Relaxed structures: LiSr4B3N6

One point defect at a time was put into LiSr4B3N6: B vacancy; N vacancy; Sr vacancy. The perfect cell has 28 atoms. Its lattice was held, and the atoms relaxed.

LiSr4B3N6 (Im-3m), relaxed in r2SCAN+D3(BJ)-ATM:
{"group": "Im-3m", "cell": {"a": 7.418}, "sites": [["B", "6b", 0, 0, 0.5], ["Li", "2a", 0, 0, 0], ["N", "12e", 0, 0, 0.3193], ["Sr", "8c", 0.25, 0.25, 0.25]]}

A neutral B vacancy in LiSr4B3N6 (Im-3m), 28-atom cell, spin-polarized, relaxed in r2SCAN:
27
Lattice="0 7.445 0 7.445 0 0 0 0 -7.445" pbc="T T T"
N 0.101 4.986 -7.429
Li 7.428 0.182 -7.262
N 3.18 0.308 -7.139
N 3.631 3.756 -6.163
Sr 5.226 1.668 -5.779
Sr 1.817 1.895 -5.551
Sr 5.563 5.44 -5.616
Sr 1.893 5.606 -5.486
N 7.341 7.429 -5.152
B 7.438 0.001 -3.806
N 6.117 3.652 -3.795
N 3.631 1.284 -3.691
B 0.014 3.729 -3.717
N 3.814 6.056 -3.748
B 3.724 7.392 -3.72
N 1.357 3.803 -3.643
Li 3.712 3.846 -3.6
N 0.101 0.018 -2.463
Sr 5.564 1.831 -2.008
Sr 1.894 1.959 -1.84
Sr 5.662 5.605 -1.842
Sr 2.134 5.787 -1.66
N 3.814 3.699 -1.391
N 4.224 7.147 -0.302
B 3.724 3.727 -0.055
N 7.341 2.297 -0.018
B 7.439 3.643 -0.001

A neutral B vacancy in LiSr4B3N6 (Im-3m), 28-atom cell, spin-polarized, relaxed in PBEsol:
27
Lattice="0 7.3851 0 7.3851 0 0 0 0 -7.3851" pbc="T T T"
N 0.097 5.009 -7.368
Li 7.376 0.076 -7.311
N 3.186 0.312 -7.075
N 3.605 3.724 -6.06
Sr 5.236 1.674 -5.713
Sr 5.514 5.416 -5.565
Sr 1.807 1.852 -5.535
Sr 1.871 5.557 -5.432
N 7.284 7.366 -5.083
N 6.038 3.609 -3.778
B 7.381 0 -3.73
N 3.606 1.327 -3.663
B 0 3.693 -3.694
Li 3.694 3.73 -3.657
N 3.776 6.024 -3.723
B 3.692 7.368 -3.693
N 1.347 3.775 -3.611
N 0.097 0.019 -2.378
Sr 5.514 1.822 -1.971
Sr 1.871 1.954 -1.83
Sr 5.59 5.552 -1.836
Sr 2.114 5.714 -1.673
N 3.777 3.664 -1.363
N 4.184 7.077 -0.311
N 7.285 2.304 -0.021
B 3.691 3.694 -0.019
B 7.381 3.657 -0.002

A neutral B vacancy in LiSr4B3N6 (Im-3m), 28-atom cell, spin-polarized, relaxed in r2SCAN+D3(BJ)-ATM:
27
Lattice="0 7.4184 0 7.4184 0 0 0 0 -7.4184" pbc="T T T"
N 0.102 4.979 -7.403
Li 7.4 0.163 -7.255
N 3.169 0.306 -7.114
N 3.613 3.744 -6.13
Sr 5.213 1.665 -5.757
Sr 5.541 5.425 -5.602
Sr 1.804 1.89 -5.531
Sr 1.887 5.595 -5.467
N 7.313 7.403 -5.129
B 7.412 0.001 -3.784
N 6.092 3.63 -3.79
N 3.613 1.291 -3.677
B 0.014 3.714 -3.705
N 3.804 6.038 -3.737
B 3.71 7.374 -3.708
N 1.355 3.795 -3.625
Li 3.693 3.813 -3.606
N 0.102 0.017 -2.442
Sr 5.541 1.818 -1.995
Sr 1.887 1.952 -1.826
Sr 5.645 5.576 -1.845
Sr 2.132 5.766 -1.655
N 3.803 3.684 -1.382
N 4.216 7.121 -0.301
N 7.314 2.292 -0.018
B 7.413 3.637 -0.002
B 3.71 3.713 -0.047

A neutral N vacancy in LiSr4B3N6 (Im-3m), 28-atom cell, spin-polarized, relaxed in r2SCAN:
{"group": "P4mm", "cell": {"a": 7.445, "c": 7.445}, "sites": [["B", "1a", 0, 0, 0.5016], ["B", "1b", 0.5, 0.5, 0.9988], ["B", "2c", 0, 0.5, 0.0046], ["B", "2c", 0, 0.5, 0.4998], ["Li", "1a", 0, 0, 0.9607], ["Li", "1b", 0.5, 0.5, 0.5092], ["N", "1a", 0, 0, 0.6818], ["N", "1b", 0.5, 0.5, 0.1795], ["N", "1b", 0.5, 0.5, 0.8188], ["N", "4e", 0, 0.3191, 0.0048], ["N", "4f", 0.1804, 0.5, 0.5011], ["Sr", "4d", 0.2501, 0.2501, 0.746], ["Sr", "4d", 0.2534, 0.2534, 0.2539]]}

A neutral N vacancy in LiSr4B3N6 (Im-3m), 28-atom cell, spin-polarized, relaxed in PBEsol:
{"group": "P4mm", "cell": {"a": 7.385, "c": 7.385}, "sites": [["B", "1a", 0, 0, 0.4994], ["B", "1b", 0.5, 0.5, 0.9998], ["B", "2c", 0, 0.5, 0.0043], ["B", "2c", 0, 0.5, 0.4995], ["Li", "1a", 0, 0, 0.9634], ["Li", "1b", 0.5, 0.5, 0.5064], ["N", "1a", 0, 0, 0.6808], ["N", "1b", 0.5, 0.5, 0.1828], ["N", "1b", 0.5, 0.5, 0.8176], ["N", "4e", 0, 0.3167, 0.0048], ["N", "4f", 0.1827, 0.5, 0.501], ["Sr", "4d", 0.2507, 0.2507, 0.7467], ["Sr", "4d", 0.2536, 0.2536, 0.2537]]}

A neutral N vacancy in LiSr4B3N6 (Im-3m), 28-atom cell, spin-polarized, relaxed in r2SCAN+D3(BJ)-ATM:
{"group": "P4mm", "cell": {"a": 7.418, "c": 7.418}, "sites": [["B", "1a", 0, 0, 0.5004], ["B", "1b", 0.5, 0.5, 0.9992], ["B", "2c", 0, 0.5, 0.0045], ["B", "2c", 0, 0.5, 0.4998], ["Li", "1a", 0, 0, 0.9613], ["Li", "1b", 0.5, 0.5, 0.5083], ["N", "1a", 0, 0, 0.6813], ["N", "1b", 0.5, 0.5, 0.1805], ["N", "1b", 0.5, 0.5, 0.8187], ["N", "4e", 0, 0.3186, 0.0047], ["N", "4f", 0.1809, 0.5, 0.5012], ["Sr", "4d", 0.2501, 0.2501, 0.7461], ["Sr", "4d", 0.2532, 0.2532, 0.254]]}

A neutral Sr vacancy in LiSr4B3N6 (Im-3m), 28-atom cell, spin-polarized, relaxed in r2SCAN:
{"group": "R-3m", "cell": {"a": 10.529, "c": 12.895}, "sites": [["B", "18h", 0.0065, 0.5033, 0.756], ["Li", "6c", 0, 0, 0.2014], ["N", "18h", 0.107, 0.214, 0.1553], ["N", "18h", 0.1109, 0.2218, 0.6388], ["Sr", "3b", 0, 0, 0.5], ["Sr", "9d", 0, 0.5, 0.5], ["Sr", "9e", 0, 0.5, 0]]}

A neutral Sr vacancy in LiSr4B3N6 (Im-3m), 28-atom cell, spin-polarized, relaxed in PBEsol:
{"group": "R-3m", "cell": {"a": 10.444, "c": 12.791}, "sites": [["B", "18h", 0.0052, 0.5026, 0.7558], ["Li", "6c", 0, 0, 0.2103], ["N", "18h", 0.107, 0.2141, 0.156], ["N", "18h", 0.1095, 0.2191, 0.6402], ["Sr", "3b", 0, 0, 0.5], ["Sr", "9d", 0, 0.5, 0.5], ["Sr", "9e", 0, 0.5, 0]]}

A neutral Sr vacancy in LiSr4B3N6 (Im-3m), 28-atom cell, spin-polarized, relaxed in r2SCAN+D3(BJ)-ATM:
{"group": "R-3m", "cell": {"a": 10.491, "c": 12.849}, "sites": [["B", "18h", 0.0065, 0.5032, 0.7557], ["Li", "6c", 0, 0, 0.2033], ["N", "18h", 0.1068, 0.2137, 0.1551], ["N", "18h", 0.1106, 0.2212, 0.6391], ["Sr", "3b", 0, 0, 0.5], ["Sr", "9d", 0, 0.5, 0.5], ["Sr", "9e", 0, 0.5, 0]]}
